Relaxed structures: ZnGeP2

In ZnGeP2, every P atom was replaced by N or As. Each began in the structure of ZnGeP2, and the atoms and the lattice relaxed within its symmetry.

ZnGeAs2 (I-42d), held on the lattice of ZnGeP2, relaxed in r2SCAN (VASP):
{"group": "I-42d", "cell": {"a": 5.445, "c": 10.726}, "sites": [["As", "8d", 0.2484, 0.75, 0.125], ["Ge", "4b", 0, 0, 0.5], ["Zn", "4a", 0, 0, 0]]}

ZnGeAs2 (I-42d), held on the lattice of ZnGeP2, relaxed in PBEsol (Quantum ESPRESSO):
{"group": "I-42d", "cell": {"a": 5.42, "c": 10.699}, "sites": [["As", "8d", 0.2465, 0.75, 0.125], ["Ge", "4b", 0, 0, 0.5], ["Zn", "4a", 0, 0, 0]]}
